Relaxed structures: NbTi3Si4

Biaxial strain was applied to NbTi3Si4 in the (001) plane. Positive strain is tensile. Indices refer to the conventional cell of the ordered crystal (Pmmm). The atoms and the rest of the lattice relaxed, so that the only stress is the imposed one.

NbTi3Si4 (Pmmm), -2.4% biaxial strain in the (001) plane, relaxed in PBEsol (VASP):
{"group": "Pmmm", "cell": {"a": 3.464, "b": 4.21, "c": 7.753}, "sites": [["Nb", "1f", 0.5, 0.5, 0], ["Si", "2r", 0, 0.5, 0.2549], ["Si", "2s", 0.5, 0, 0.252], ["Ti", "1a", 0, 0, 0], ["Ti", "1c", 0, 0, 0.5], ["Ti", "1h", 0.5, 0.5, 0.5]]}

NbTi3Si4 (Pmmm), -1.2% biaxial strain in the (001) plane, relaxed in PBEsol (VASP):
{"group": "Pmmm", "cell": {"a": 3.506, "b": 4.262, "c": 7.658}, "sites": [["Nb", "1f", 0.5, 0.5, 0], ["Si", "2r", 0, 0.5, 0.255], ["Si", "2s", 0.5, 0, 0.2519], ["Ti", "1a", 0, 0, 0], ["Ti", "1c", 0, 0, 0.5], ["Ti", "1h", 0.5, 0.5, 0.5]]}

NbTi3Si4 (Pmmm), +1.2% biaxial strain in the (001) plane, relaxed in PBEsol (VASP):
{"group": "Pmmm", "cell": {"a": 3.591, "b": 4.365, "c": 7.476}, "sites": [["Nb", "1f", 0.5, 0.5, 0], ["Si", "2r", 0, 0.5, 0.2551], ["Si", "2s", 0.5, 0, 0.2514], ["Ti", "1a", 0, 0, 0], ["Ti", "1c", 0, 0, 0.5], ["Ti", "1h", 0.5, 0.5, 0.5]]}

NbTi3Si4 (Pmmm), +2.4% biaxial strain in the (001) plane, relaxed in PBEsol (VASP):
{"group": "Pmmm", "cell": {"a": 3.634, "b": 4.417, "c": 7.387}, "sites": [["Nb", "1f", 0.5, 0.5, 0], ["Si", "2r", 0, 0.5, 0.2551], ["Si", "2s", 0.5, 0, 0.251], ["Ti", "1a", 0, 0, 0], ["Ti", "1c", 0, 0, 0.5], ["Ti", "1h", 0.5, 0.5, 0.5]]}

NbTi3Si4 (Pmmm), +2.4% biaxial strain in the (001) plane, other dimensions held, relaxed in PBEsol (VASP):
{"group": "Pmmm", "cell": {"a": 3.634, "b": 4.417, "c": 7.566}, "sites": [["Nb", "1f", 0.5, 0.5, 0], ["Si", "2r", 0, 0.5, 0.2546], ["Si", "2s", 0.5, 0, 0.2509], ["Ti", "1a", 0, 0, 0], ["Ti", "1c", 0, 0, 0.5], ["Ti", "1h", 0.5, 0.5, 0.5]]}
